Relaxed structures: Ge3Si3N8

In Ge3Si3N8, every Ge atom was replaced by Hf or Pb. Each began in the structure of Ge3Si3N8, and the atoms and the lattice relaxed within its symmetry.

Pb3Si3N8 (R3), held on the lattice of Ge3Si3N8, relaxed in PBEsol (GPAW):
{"group": "R3", "cell": {"a": 9.409, "c": 5.778}, "sites": [["N", "3a", 0, 0, 0.0151], ["N", "3a", 0, 0, 0.5955], ["N", "9b", 0.0166, 0.4858, 0.4554], ["N", "9b", 0.0207, 0.5062, 0.0346], ["Pb", "9b", 0.1987, 0.7516, 0.0767], ["Si", "9b", 0.1766, 0.4601, 0.5631]]}
